LaRh2Zn2B (P4/mmm)

The starting structure is a calculated one from the Alexandria database (agm004749202).

Our DFT code relaxed the cell in r2SCAN, with our DFT code's soft PAW datasets, plane waves to 500 eV, Gaussian smearing of 0.1 eV. A copy was also relaxed with the hybrid HSE06 (our DFT code).

Computing times, on virtual CPUs of a shared AMD EPYC server
Method | k-points | One run
r2SCAN (our DFT code) | 10×10×7 | 42 s on 1 CPU
mBEEF (VASP) | 10×10×7 | not given
LAK (VASP) | 10×10×7 | not given
HSE06 (our DFT code) | 8×8×6 | 40 s on 4 CPUs
HSE12s (our DFT code) | 8×8×6 | 44 s on 4 CPUs
One run is the wall time to compute the 6-atom cell from scratch, at fixed geometry with those k-points, plus any analysis of its bands, orbitals and charges, which differs between methods.

The plasma energy is the unscreened one, from the bands' slopes on the Fermi surface, which was sampled on a fine grid of its own, and not on the k-mesh. It is not the plasmon's energy, which is shifted by transitions between bands. Among metals that have been measured, Drude fits to optical data mostly come within 10% of such values for simple and noble metals. They are up to about 40% lower for transition metals and their compounds, and lower still for strongly correlated ones. The mean over directions is a root mean square. The resistivity is only the part that phonons cause in a perfect, ordered crystal, by the Boltzmann equation with harmonic phonons and no thermal expansion. In tests, half of 74 compounds measured 1.1 to 2 times r2SCAN's value, or 1.2 to 2.1 times PBEsol's, in part from their defects. A quarter measured more, carbides often several times as much, and a few about a third less than was computed. The mean over directions is the inverse of the mean conductivity, and is near a polycrystal's value. HSE06 tends to make a metal's bands too wide and its moments too large, so a GGA is often nearer to measurement.

The crystal is tetragonal (P4/mmm). Its primitive cell in JSON:
{"lattice_angstrom": [[4.1324, 0.0, 0.0], [0.0, 4.1324, 0.0], [0.0, 0.0, 5.7578]], "species": ["B", "Zn", "Zn", "Rh", "Rh", "La"], "fractional": [[0.0, 0.0, 0.5], [0.5, 0.5, 0.2267], [0.5, 0.5, 0.7733], [0.0, 0.5, 0.5], [0.5, 0.0, 0.5], [0.0, 0.0, 0.0]]}

At 0 K, r2SCAN finds no imaginary vibration in a supercell of 108 atoms.

Method | Formation energy (eV/atom) | Volume per atom (Å³) | Resistivity from phonons at 300 K (mean over directions), in μΩ cm | Drude plasma energy (mean over directions), in eV
r2SCAN | −0.624 | 16.39 | 20.5 | 3.12
HSE06 | −0.710 | 16.41 | n/a | n/a

It has no band gap in r2SCAN, and the states at the Fermi level are mainly La d and Rh d. It has none in HSE06 or HSE12s either.